Relaxed structures: Ta3W

In Ta3W, one W atom in 8 was replaced by Ti, Mo or Hf. All runs used one cell of 32 atoms, in which the atoms and the lattice relaxed.

Ta3W (P4/mmm), relaxed in r2SCAN:
{"group": "P4/mmm", "cell": {"a": 4.616, "c": 3.265}, "sites": [["Ta", "1a", 0, 0, 0], ["Ta", "2e", 0, 0.5, 0.5], ["W", "1c", 0.5, 0.5, 0]]}

Ta3W (P4/mmm), relaxed in r2SCAN+SOC:
{"group": "P4/mmm", "cell": {"a": 4.617, "c": 3.264}, "sites": [["Ta", "1a", 0, 0, 0], ["Ta", "2e", 0, 0.5, 0.5], ["W", "1c", 0.5, 0.5, 0]]}

Ta3W (P4/mmm), relaxed in HISS:
{"group": "P4/mmm", "cell": {"a": 4.615, "c": 3.266}, "sites": [["Ta", "1a", 0, 0, 0], ["Ta", "2e", 0, 0.5, 0.5], ["W", "1c", 0.5, 0.5, 0]]}

Ta3W (P4/mmm), relaxed in HSE06:
{"group": "P4/mmm", "cell": {"a": 4.614, "c": 3.271}, "sites": [["Ta", "1a", 0, 0, 0], ["Ta", "2e", 0, 0.5, 0.5], ["W", "1c", 0.5, 0.5, 0]]}

Ti substituting for W in Ta3W (P4/mmm), 1 in 8, relaxed in r2SCAN:
{"group": "I4/mmm", "cell": {"a": 9.239, "c": 13.078}, "sites": [["Ta", "8f", 0.25, 0.25, 0.25], ["Ta", "8h", 0.2469, 0.2469, 0], ["Ta", "16n", 0, 0.2495, 0.3758], ["Ta", "16n", 0, 0.2527, 0.1268], ["Ti", "2a", 0, 0, 0], ["W", "2b", 0, 0, 0.5], ["W", "4c", 0, 0.5, 0], ["W", "4d", 0, 0.5, 0.25], ["W", "4e", 0, 0, 0.2482]]}

Ti substituting for W in Ta3W (P4/mmm), 1 in 8, relaxed in PBEsol:
{"group": "I4/mmm", "cell": {"a": 9.18, "c": 12.976}, "sites": [["Ta", "8f", 0.25, 0.25, 0.25], ["Ta", "8h", 0.2473, 0.2473, 0.5], ["Ta", "16n", 0, 0.2495, 0.1244], ["Ta", "16n", 0, 0.2522, 0.3735], ["Ti", "2b", 0, 0, 0.5], ["W", "2a", 0, 0, 0], ["W", "4c", 0, 0.5, 0], ["W", "4d", 0, 0.5, 0.25], ["W", "4e", 0, 0, 0.2519]]}

Ti substituting for W in Ta3W (P4/mmm), 1 in 8, relaxed in HSE06:
{"group": "I4/mmm", "cell": {"a": 9.237, "c": 13.106}, "sites": [["Ta", "8f", 0.25, 0.25, 0.25], ["Ta", "8h", 0.2455, 0.2455, 0], ["Ta", "16n", 0, 0.2494, 0.3765], ["Ta", "16n", 0, 0.253, 0.1276], ["Ti", "2a", 0, 0, 0], ["W", "2b", 0, 0, 0.5], ["W", "4c", 0, 0.5, 0], ["W", "4d", 0, 0.5, 0.25], ["W", "4e", 0, 0, 0.2488]]}

Mo substituting for W in Ta3W (P4/mmm), 1 in 8, relaxed in r2SCAN:
{"group": "I4/mmm", "cell": {"a": 9.23, "c": 13.057}, "sites": [["Mo", "2a", 0, 0, 0], ["Ta", "8f", 0.25, 0.25, 0.25], ["Ta", "8h", 0.2488, 0.2488, 0.5], ["Ta", "16n", 0, 0.2493, 0.1246], ["Ta", "16n", 0, 0.2504, 0.3747], ["W", "2b", 0, 0, 0.5], ["W", "4c", 0, 0.5, 0], ["W", "4d", 0, 0.5, 0.25], ["W", "4e", 0, 0, 0.2507]]}

Mo substituting for W in Ta3W (P4/mmm), 1 in 8, relaxed in PBEsol:
{"group": "I4/mmm", "cell": {"a": 9.176, "c": 12.949}, "sites": [["Mo", "2b", 0, 0, 0.5], ["Ta", "8f", 0.25, 0.25, 0.25], ["Ta", "8h", 0.2491, 0.2491, 0], ["Ta", "16n", 0, 0.2493, 0.3753], ["Ta", "16n", 0, 0.2504, 0.1252], ["W", "2a", 0, 0, 0], ["W", "4c", 0, 0.5, 0], ["W", "4d", 0, 0.5, 0.25], ["W", "4e", 0, 0, 0.2494]]}

Mo substituting for W in Ta3W (P4/mmm), 1 in 8, relaxed in HSE06:
{"group": "I4/mmm", "cell": {"a": 9.225, "c": 13.08}, "sites": [["Mo", "2a", 0, 0, 0], ["Ta", "8f", 0.25, 0.25, 0.25], ["Ta", "8h", 0.2479, 0.2479, 0.5], ["Ta", "16n", 0, 0.2488, 0.1241], ["Ta", "16n", 0, 0.2506, 0.3744], ["W", "2b", 0, 0, 0.5], ["W", "4c", 0, 0.5, 0], ["W", "4d", 0, 0.5, 0.25], ["W", "4e", 0, 0, 0.2507]]}

Hf substituting for W in Ta3W (P4/mmm), 1 in 8, relaxed in r2SCAN:
{"group": "I4/mmm", "cell": {"a": 9.267, "c": 13.103}, "sites": [["Hf", "2b", 0, 0, 0.5], ["Ta", "8f", 0.25, 0.25, 0.25], ["Ta", "8h", 0.2477, 0.2477, 0.5], ["Ta", "16n", 0, 0.2487, 0.1238], ["Ta", "16n", 0, 0.2562, 0.3716], ["W", "2a", 0, 0, 0], ["W", "4c", 0, 0.5, 0], ["W", "4d", 0, 0.5, 0.25], ["W", "4e", 0, 0, 0.2509]]}

Hf substituting for W in Ta3W (P4/mmm), 1 in 8, relaxed in PBEsol:
{"group": "I4/mmm", "cell": {"a": 9.206, "c": 13.0}, "sites": [["Hf", "2b", 0, 0, 0.5], ["Ta", "8f", 0.25, 0.25, 0.25], ["Ta", "8h", 0.2481, 0.2481, 0.5], ["Ta", "16n", 0, 0.2487, 0.124], ["Ta", "16n", 0, 0.2556, 0.3719], ["W", "2a", 0, 0, 0], ["W", "4c", 0, 0.5, 0], ["W", "4d", 0, 0.5, 0.25], ["W", "4e", 0, 0, 0.251]]}

Hf substituting for W in Ta3W (P4/mmm), 1 in 8, relaxed in r2SCAN+SOC:
{"group": "I4/mmm", "cell": {"a": 9.267, "c": 13.102}, "sites": [["Hf", "2b", 0, 0, 0.5], ["Ta", "8f", 0.25, 0.25, 0.25], ["Ta", "8h", 0.2477, 0.2477, 0.5], ["Ta", "16n", 0, 0.2488, 0.1239], ["Ta", "16n", 0, 0.2562, 0.3716], ["W", "2a", 0, 0, 0], ["W", "4c", 0, 0.5, 0], ["W", "4d", 0, 0.5, 0.25], ["W", "4e", 0, 0, 0.2507]]}

Hf substituting for W in Ta3W (P4/mmm), 1 in 8, relaxed in HISS:
{"group": "I4/mmm", "cell": {"a": 9.271, "c": 13.106}, "sites": [["Hf", "2b", 0, 0, 0.5], ["Ta", "8f", 0.25, 0.25, 0.25], ["Ta", "8h", 0.2467, 0.2467, 0.5], ["Ta", "16n", 0, 0.2489, 0.1232], ["Ta", "16n", 0, 0.2572, 0.3707], ["W", "2a", 0, 0, 0], ["W", "4c", 0, 0.5, 0], ["W", "4d", 0, 0.5, 0.25], ["W", "4e", 0, 0, 0.25]]}

Hf substituting for W in Ta3W (P4/mmm), 1 in 8, relaxed in HSE06:
{"group": "I4/mmm", "cell": {"a": 9.27, "c": 13.127}, "sites": [["Hf", "2a", 0, 0, 0], ["Ta", "8f", 0.25, 0.25, 0.25], ["Ta", "8h", 0.2468, 0.2468, 0], ["Ta", "16n", 0, 0.2486, 0.3767], ["Ta", "16n", 0, 0.2569, 0.129], ["W", "2b", 0, 0, 0.5], ["W", "4c", 0, 0.5, 0], ["W", "4d", 0, 0.5, 0.25], ["W", "4e", 0, 0, 0.2497]]}
